Relaxed structures: MgZnO2

The amount of N in strained MgZnO2 was varied, by putting it in place of one O atom (next to 3 Mg and 1 Zn) in cells of 36, 24 and 12 atoms. In each cell the atoms and the lattice normal to the strained plane relaxed.

MgZnO2 (P3m1), under +0.8% of biaxial strain in the (0001) plane, relaxed in PBE (VASP):
{"group": "P3m1", "cell": {"a": 3.326, "c": 5.164}, "sites": [["Mg", "1a", 0, 0, 0.9921], ["O", "1a", 0, 0, 0.381], ["O", "1b", "1/3", "2/3", 0.8887], ["Zn", "1b", "1/3", "2/3", 0.4988]]}

N substituting for O (next to 3 Mg and 1 Zn) in MgZnO2 (P3m1), under +0.8% of biaxial strain in the (0001) plane, 5.56% N, spin-polarized, relaxed in PBE (VASP):
{"group": "R3m", "cell": {"a": 9.979, "c": 15.47}, "sites": [["Mg", "9b", 0.2195, 0.4389, 0.3375], ["Mg", "9b", 0.2209, 0.1105, 0.3355], ["Mg", "9b", 0.2217, 0.4434, 0.6694], ["N", "3a", 0, 0, 0.7043], ["O", "3a", 0, 0, 0.0354], ["O", "3a", 0, 0, 0.3718], ["O", "9b", 0.2215, 0.1107, 0.2057], ["O", "9b", 0.2217, 0.4434, 0.2072], ["O", "9b", 0.2219, 0.111, 0.872], ["O", "18c", 0.0032, 0.3333, 0.0371], ["Zn", "3a", 0, 0, 0.1655], ["Zn", "3a", 0, 0, 0.5029], ["Zn", "3a", 0, 0, 0.8348], ["Zn", "18c", 0.0005, 0.3345, 0.8333]]}

N substituting for O (next to 3 Mg and 1 Zn) in MgZnO2 (P3m1), under +0.8% of biaxial strain in the (0001) plane, 8.33% N, spin-polarized, relaxed in PBE (VASP):
{"group": "P31m", "cell": {"a": 5.761, "c": 10.431}, "sites": [["Mg", "3c", 0, 0.6576, 0.4998], ["Mg", "3c", 0, 0.6681, 0.9955], ["N", "1a", 0, 0, 0.4404], ["O", "1a", 0, 0, 0.941], ["O", "2b", "1/3", "2/3", 0.4423], ["O", "2b", "1/3", "2/3", 0.9444], ["O", "3c", 0, 0.6636, 0.6917], ["O", "3c", 0, 0.6664, 0.1875], ["Zn", "1a", 0, 0, 0.2551], ["Zn", "1a", 0, 0, 0.7472], ["Zn", "2b", "1/3", "2/3", 0.248], ["Zn", "2b", "1/3", "2/3", 0.7526]]}

N substituting for O (next to 3 Mg and 1 Zn) in MgZnO2 (P3m1), under +0.8% of biaxial strain in the (0001) plane, 16.7% N, spin-polarized, relaxed in PBE (VASP):
12
Lattice="0 5.7614 0 -4.9895 -2.8807 0 1.6632 2.8807 5.1786" pbc="T T T"
O -3.345 1.919 1.974
O 0.011 1.905 1.974
O -1.655 4.818 1.974
Zn -1.663 2.881 2.549
Zn -3.326 0 2.598
Zn 0 5.761 2.644
O -3.326 0 4.589
O -1.663 2.881 4.563
N 0 5.761 4.611
Mg -3.274 1.893 5.138
Mg -0.002 1.98 5.138
Mg -1.714 4.769 5.138
